Relaxed structures: YSc3O6

In YSc3O6, one Sc atom in 12 (site 1 of 3) was replaced by Ti or Sn. All runs used one cell of 40 atoms, in which the atoms and the lattice relaxed.

Ti substituting for Sc (site 1 of 3) in YSc3O6 (R3), 1 in 12, spin-polarized, relaxed in PBEsol (VASP):
{"group": "R3", "cell": {"a": 10.915, "c": 14.447}, "sites": [["O", "9b", 0.0111, 0.3103, 0.7386], ["O", "9b", 0.0126, 0.809, 0.7383], ["O", "9b", 0.02, 0.6788, 0.9247], ["O", "9b", 0.0217, 0.867, 0.405], ["O", "9b", 0.0225, 0.1739, 0.925], ["O", "9b", 0.1545, 0.0073, 0.592], ["O", "9b", 0.1573, 0.4788, 0.9249], ["O", "9b", 0.1736, 0.1369, 0.072], ["Sc", "3a", 0, 0, 0.2979], ["Sc", "3a", 0, 0, 0.5014], ["Sc", "9b", 0.0002, 0.5003, 0.9961], ["Sc", "9b", 0.1662, 0.3334, 0.8346], ["Sc", "9b", 0.1675, 0.3359, 0.6306], ["Ti", "3a", 0, 0, 0.997], ["Y", "3a", 0, 0, 0.7153], ["Y", "9b", 0.0034, 0.5025, 0.7145]]}

Sn substituting for Sc (site 1 of 3) in YSc3O6 (R3), 1 in 12, spin-polarized, relaxed in PBEsol (VASP):
{"group": "R3", "cell": {"a": 11.03, "c": 14.518}, "sites": [["O", "9b", 0.0121, 0.3102, 0.738], ["O", "9b", 0.0122, 0.8111, 0.7389], ["O", "9b", 0.0188, 0.1907, 0.9234], ["O", "9b", 0.0213, 0.6795, 0.9261], ["O", "9b", 0.0237, 0.8687, 0.4061], ["O", "9b", 0.1542, 0.0105, 0.5926], ["O", "9b", 0.1599, 0.4826, 0.9255], ["O", "9b", 0.1807, 0.148, 0.0718], ["Sc", "3a", 0, 0, 0.2986], ["Sc", "3a", 0, 0, 0.5017], ["Sc", "9b", 0.0002, 0.5005, 0.9972], ["Sc", "9b", 0.0056, 0.5034, 0.2979], ["Sc", "9b", 0.1684, 0.337, 0.8342], ["Sn", "3a", 0, 0, 0.9907], ["Y", "3a", 0, 0, 0.7149], ["Y", "9b", 0.167, 0.3364, 0.0463]]}
